Relaxed structures: Ba3FeN3

In Ba3FeN3, one N atom in 12 was replaced by B, C or Cl. All runs used one cell of 28 atoms, in which the atoms and the lattice relaxed.

B substituting for N in Ba3FeN3 (P63/m), 1 in 12, spin-polarized, relaxed in PBEsol:
28
Lattice="8.0188 0.0394 0 -3.9752 6.9214 0 0 0 10.9882" pbc="T T T"
Ba 2.683 0.727 1.374
Ba 6.302 1.866 1.374
N 0.745 3.022 1.374
Ba 3.275 4.407 1.374
Fe 0.145 4.62 1.374
B -1.608 4.753 1.374
N 1.005 6.097 1.374
Fe 4.012 2.346 4.147
N 5.721 2.255 4.127
Ba 0.771 2.54 4.105
N 3.218 3.863 4.133
Ba 1.431 6.349 4.115
N 3.084 0.907 4.165
Ba -2.201 5.006 4.176
Ba 2.548 0.619 6.868
Ba 6.212 1.946 6.868
N 0.749 3.08 6.868
Ba 3.24 4.417 6.868
Fe 0.002 4.612 6.868
N -1.708 4.72 6.868
N 0.95 6.03 6.868
N 3.084 0.907 9.571
Fe 4.012 2.346 9.589
N 5.721 2.255 9.609
Ba 0.771 2.54 9.63
N 3.218 3.863 9.602
Ba -2.201 5.006 9.56
Ba 1.431 6.349 9.62

C substituting for N in Ba3FeN3 (P63/m), 1 in 12, spin-polarized, relaxed in PBEsol:
28
Lattice="7.9509 0.0103 0 -3.9665 6.8872 0 0 0 11.0127" pbc="T T T"
Ba 2.597 0.682 1.377
Ba 6.206 1.835 1.377
N 0.776 3.048 1.377
Ba 3.228 4.376 1.377
Fe 0.034 4.6 1.377
C -1.63 4.706 1.377
N 0.971 6.043 1.377
N 3.047 0.865 4.15
N 5.689 2.217 4.124
Fe 3.978 2.303 4.14
Ba 0.736 2.507 4.118
N 3.195 3.825 4.136
Ba 1.42 6.276 4.127
Ba -2.178 4.989 4.155
Ba 2.527 0.628 6.883
Ba 6.139 1.896 6.883
N 0.753 3.072 6.883
Ba 3.215 4.383 6.883
Fe -0.018 4.598 6.883
N -1.724 4.711 6.883
N 0.933 6.02 6.883
N 3.047 0.865 9.616
N 5.689 2.217 9.642
Fe 3.978 2.303 9.626
Ba 0.736 2.507 9.648
N 3.195 3.825 9.63
Ba -2.178 4.989 9.611
Ba 1.42 6.276 9.638

Cl substituting for N in Ba3FeN3 (P63/m), 1 in 12, spin-polarized, relaxed in PBEsol:
28
Lattice="8.1442 0.0138 0 -4.0594 6.8464 0 0 0 11.1408" pbc="T T T"
Ba 2.817 0.744 1.393
Ba 6.43 1.774 1.393
N 0.816 2.922 1.393
Ba 3.119 4.297 1.393
Fe 0.172 4.577 1.393
Cl -2.125 4.762 1.393
N 1.085 6.104 1.393
N 3.123 0.861 4.208
N 5.783 2.203 4.171
Fe 4.07 2.293 4.196
Ba 0.81 2.478 4.166
N 3.279 3.811 4.223
Ba 1.441 6.239 4.176
Ba -2.25 4.97 4.375
Ba 2.674 0.665 6.963
Ba 6.341 1.882 6.963
N 0.816 3.052 6.963
Ba 3.235 4.36 6.963
N -1.694 4.637 6.963
Fe 0.026 4.564 6.963
N 0.965 5.994 6.963
Ba -2.25 4.97 9.551
N 3.123 0.861 9.718
Fe 4.07 2.293 9.73
N 3.279 3.811 9.703
N 5.783 2.203 9.755
Ba 0.81 2.478 9.76
Ba 1.441 6.239 9.75
